Triclinic SbI3ClF7 from first principles

This crystal was derived from SbI3Cl8 (P-1) by replacing 87.5% of the Cl by F in an ordered pattern.

Structure relaxed by PBE+D3(BJ) in the program VASP. Also run on that structure: the hybrid PBE0 (VASP). Relaxed separately: r2SCAN+D3(BJ)-ATM (our DFT code).

Computing times, on virtual CPUs of a shared Intel Xeon (Granite Rapids) server
Method | k-points | One run
PBE+D3(BJ) (VASP) | 4×4×3 | not given
r2SCAN+D3(BJ)-ATM (our DFT code) | 4×4×3 | 2.2 min on 1 CPU
PBE0 (VASP) | 2×2×2 | not given
One run is the wall time to compute the 12-atom cell from scratch, at fixed geometry with those k-points, plus any analysis of its bands, orbitals and charges, which differs between methods.

Spin-orbit coupling is left out of the properties listed below, though the crystal holds I. The formation energy's elemental references include the I2 molecule.

The crystal is triclinic (P1). Its primitive cell in extended XYZ format, in Å:
12
Lattice="6.2263 0.044 0.3375 0.5874 0.1269 -6.3183 0.0544 7.4155 -0.865" pbc="T T T"
Cl 1.773 4.276 -2.006
F 4.9 3.406 -5.09
F 4.992 0.363 -3.021
F 1.848 7.13 -3.896
F 4.76 4.264 -1.286
F 2.206 3.335 -5.419
F 3.313 1.929 -0.858
F 3.66 5.641 -5.842
Sb 3.758 3.86 -6.544
I 6.794 0.215 -5.982
I 4.89 6.213 -2.742
I 1.988 1.327 -4.106

Property | Method and value
Band gap (eV) | PBE+D3(BJ) gives 1.60, PBE0 gives 3.56, r2SCAN+D3(BJ)-ATM gives 2.05
Formation energy (eV/atom) | PBE+D3(BJ) gives −1.553, r2SCAN+D3(BJ)-ATM gives −1.627
Volume per atom (Å³) | PBE+D3(BJ) gives 24.38, r2SCAN+D3(BJ)-ATM gives 24.31
Harmonic-mean electron mass (m_e) | r2SCAN+D3(BJ)-ATM gives 4.104

In PBE+D3(BJ) the gap is indirect; the valence edge is mainly I p; the conduction edge is mainly F p and I p. In our DFT code, PBE+D3(BJ) gives a volume per atom of 25.04 Å³.

Its PBE+D3(BJ) energy of mixing from SbI3Cl8 and SbI3F8 in the P-1 structure is +15 meV/atom.